Relaxed structures: SnGePCl

Sheets with different numbers of (010) layers were taken from layered SnGePCl, stacked as in the bulk. Indices refer to the conventional cell of the ordered crystal (Pmn21). Each sheet stands free in vacuum, and its atoms and in-plane lattice relaxed.

SnGePCl (Pmn21), relaxed in rev-vdW-DF2 (VASP):
{"group": "Pmn2_1", "cell": {"a": 3.93, "b": 10.514, "c": 4.799}, "sites": [["Cl", "2a", 0, 0.6018, 0.4643], ["Ge", "2a", 0, 0.2965, 0.6921], ["P", "2a", 0, 0.1079, 0.997], ["Sn", "2a", 0, 0.8673, 0.8466]]}

A sheet of SnGePCl (Pmn21), 1 layer, relaxed in rev-vdW-DF2 (VASP):
8
Lattice="4.7917 0 0 0 3.9186 0 0 0 21.3737" pbc="T T F"
Cl 2.221 0 6.485
Ge 0.939 1.959 7.562
Sn 4.053 0 9.287
P 2.371 1.959 9.553
P 4.767 0 11.821
Sn 1.657 1.959 12.087
Ge 3.334 0 13.811
Cl 4.617 1.959 14.889

A sheet of SnGePCl (Pmn21), 2 layers, relaxed in rev-vdW-DF2 (VASP):
16
Lattice="4.791 0 0 0 3.9235 0 0 0 31.8871" pbc="T T F"
Cl 2.226 0 6.462
Ge 0.946 1.962 7.538
Sn 4.061 0 9.267
P 2.379 1.962 9.53
P 4.764 0 11.801
Sn 1.653 1.962 12.06
Ge 3.308 0 13.79
Cl 4.618 1.962 14.86
Cl 2.222 0 17.027
Ge 0.913 1.962 18.097
Sn 4.048 0 19.827
P 2.369 1.962 20.086
P 4.775 0 22.358
Sn 1.665 1.962 22.621
Ge 3.341 0 24.349
Cl 4.621 1.962 25.425
